Relaxed structures: GaAlNAs

Shear strain was applied to GaAlNAs between [0001] and [11-20]. The strain is the decrease of the right angle between them, in hundredths of a radian. Indices refer to the conventional cell of the ordered crystal (R3m). Only the atoms relaxed in the strained cells.

GaAlNAs (R3m), relaxed in PBEsol (our DFT code):
{"group": "R3m", "cell": {"a": 3.499, "c": 18.087}, "sites": [["Al", "3a", 0, 0, 0.0155], ["As", "3a", 0, 0, 0.8793], ["Ga", "3a", 0, 0, 0.4822], ["N", "3a", 0, 0, 0.3731]]}

GaAlNAs (R3m), relaxed in r2SCAN (our DFT code):
{"group": "R3m", "cell": {"a": 3.532, "c": 17.924}, "sites": [["Al", "3a", 0, 0, 0.0146], ["As", "3a", 0, 0, 0.8781], ["Ga", "3a", 0, 0, 0.4837], ["N", "3a", 0, 0, 0.3736]]}

GaAlNAs (R3m), relaxed in MS-B86bl (VASP):
{"group": "R3m", "cell": {"a": 3.526, "c": 18.134}, "sites": [["Al", "3a", 0, 0, 0.9843], ["As", "3a", 0, 0, 0.1213], ["Ga", "3a", 0, 0, 0.5177], ["N", "3a", 0, 0, 0.6267]]}

GaAlNAs (R3m), relaxed in LDA (SIESTA):
{"group": "R3m", "cell": {"a": 3.487, "c": 18.011}, "sites": [["Al", "3a", 0, 0, 0.0153], ["As", "3a", 0, 0, 0.8794], ["Ga", "3a", 0, 0, 0.4823], ["N", "3a", 0, 0, 0.373]]}

GaAlNAs (R3m), +1.2% shear strain between [0001] and [11-20], relaxed in PBEsol (our DFT code):
4
Lattice="0.0105 1.7496 -3.0304 0.0105 1.7496 3.0304 6.0184 -1.7133 -1.0101" pbc="T T T"
As 3.856 1.762 -1.01
Al 0.28 0.009 0
N 0.729 1.759 1.01
Ga 2.702 1.765 1.01

GaAlNAs (R3m), +1.2% shear strain between [0001] and [11-20], relaxed in r2SCAN (our DFT code):
4
Lattice="0.0104 1.7659 -3.0587 0.0104 1.7659 3.0587 5.9643 -1.7293 -1.0196" pbc="T T T"
As 3.8 1.78 -1.02
Al 0.262 0.006 0
N 0.731 1.776 1.02
Ga 2.706 1.782 1.019

GaAlNAs (R3m), +1.2% shear strain between [0001] and [11-20], relaxed in LDA (SIESTA):
4
Lattice="0.0104 1.7431 -3.0192 0.0104 1.7431 3.0192 5.9937 -1.707 -1.0064" pbc="T T T"
As 3.843 1.755 -1.006
Al 0.276 0.008 0
N 0.725 1.752 1.006
Ga 2.693 1.759 1.006

GaAlNAs (R3m), +2.4% shear strain between [0001] and [11-20], relaxed in PBEsol (our DFT code):
4
Lattice="0.0209 1.7496 -3.0304 0.0209 1.7496 3.0304 6.0079 -1.677 -1.0101" pbc="T T T"
As 3.866 1.773 -1.011
Al 0.28 0.017 0
N 0.74 1.769 1.011
Ga 2.713 1.78 1.01

GaAlNAs (R3m), +2.4% shear strain between [0001] and [11-20], relaxed in r2SCAN (our DFT code):
4
Lattice="0.0207 1.7659 -3.0587 0.0207 1.7659 3.0587 5.9539 -1.6927 -1.0196" pbc="T T T"
As 3.81 1.793 -1.02
Al 0.262 0.013 0
N 0.742 1.786 1.02
Ga 2.716 1.798 1.019

GaAlNAs (R3m), +2.4% shear strain between [0001] and [11-20], relaxed in LDA (SIESTA):
4
Lattice="0.0208 1.7431 -3.0192 0.0208 1.7431 3.0192 5.9832 -1.6708 -1.0064" pbc="T T T"
As 3.853 1.767 -1.007
Al 0.276 0.017 0.001
N 0.735 1.762 1.007
Ga 2.703 1.774 1.006

GaAlNAs (R3m), +3.6% shear strain between [0001] and [11-20], relaxed in PBEsol (our DFT code):
4
Lattice="0.0314 1.7496 -3.0304 0.0314 1.7496 3.0304 5.9975 -1.6407 -1.0101" pbc="T T T"
As 3.877 1.785 -1.011
Al 0.28 0.026 0.001
N 0.75 1.779 1.011
Ga 2.723 1.794 1.009

GaAlNAs (R3m), +3.6% shear strain between [0001] and [11-20], relaxed in r2SCAN (our DFT code):
4
Lattice="0.0311 1.7659 -3.0587 0.0311 1.7659 3.0587 5.9436 -1.656 -1.0196" pbc="T T T"
As 3.821 1.807 -1.02
Al 0.262 0.019 0
N 0.752 1.795 1.021
Ga 2.726 1.814 1.019

GaAlNAs (R3m), +3.6% shear strain between [0001] and [11-20], relaxed in MS-B86bl (VASP):
4
Lattice="0.0315 1.7631 -3.0539 0.0315 1.7631 3.0539 6.0125 -1.6534 -1.018" pbc="T T T"
As 3.876 1.79 -1.025
Al 0.282 0.037 0.008
N 0.756 1.806 1.025
Ga 2.735 1.793 1.009

GaAlNAs (R3m), +3.6% shear strain between [0001] and [11-20], relaxed in LDA (SIESTA):
4
Lattice="0.0313 1.7431 -3.0192 0.0313 1.7431 3.0192 5.9728 -1.6346 -1.0064" pbc="T T T"
As 3.864 1.779 -1.008
Al 0.276 0.025 0.001
N 0.745 1.771 1.008
Ga 2.713 1.789 1.005
